Monoclinic Sn2PbGe8Si3 from first principles

Sn2PbGe8Si3 was modelled from Sn3Ge8Si3 (Cm; itself made from Ge by substitution) by replacing 33.3% of the Sn by Pb in an ordered pattern.

PBE: plane-wave DFT (GPAW), gave the structure
PET-OMat-S: machine-learned potential, relaxed for itself

Computing times, on virtual CPUs of a shared server
Method | k-points | One run
PBE (GPAW) | 8×8×3 | 3.6 min on 8 CPUs
r2SCAN (VASP) | 8×8×3 | not given
PET-OMat-S | n/a | under 1 s on 1 CPU
One run is the wall time to compute the 14-atom cell from scratch, at fixed geometry with those k-points, plus any analysis of its bands, orbitals and charges, which differs between methods.

The density of states is a broadened average over interpolated bands, and can be 20% or more from the value at the Fermi level itself. The orbitals' densities at the program's own Fermi level add up to more than the PBE density of states. Two such values in three are over 10% too low, and some by half.

The crystal is monoclinic (Cm). Its primitive cell in POSCAR format:
Sn2PbGe8Si3
1.0
0.7327 -2.0685 6.8874
0.7327 2.0685 6.8874
-12.6768 0 -0.0094
Si Ge Pb Sn
3 8 1 2
Direct
0.7442 0.7442 0.2577
0.3209 0.3209 0.5239
0.4305 0.4305 0.681
0.2719 0.2719 0.1565
0.5796 0.5796 0.3108
0.0375 0.0375 0.4088
0.8541 0.8541 0.4248
0.1523 0.1523 0.5771
0.6083 0.6083 0.6763
0.7101 0.7101 0.8552
0.1932 0.1932 0.9663
0.0021 0.0021 0.9892
0.4596 0.4596 0.1343
0.8855 0.8855 0.788

At 0 K, PET-OMat-S finds no imaginary vibration in a supercell of 56 atoms. In PBE it is unstable against its elements.

Method | Formation energy (eV/atom) | Volume per atom (Å³) | Bulk modulus (GPa) | Density of states within 0.4 eV of E_F (states/eV per atom)
PBE | 0.105 | 25.80 | n/a | 0.11
PET-OMat-S | 0.108 | 25.69 | 52 | n/a

It has no band gap in PBE.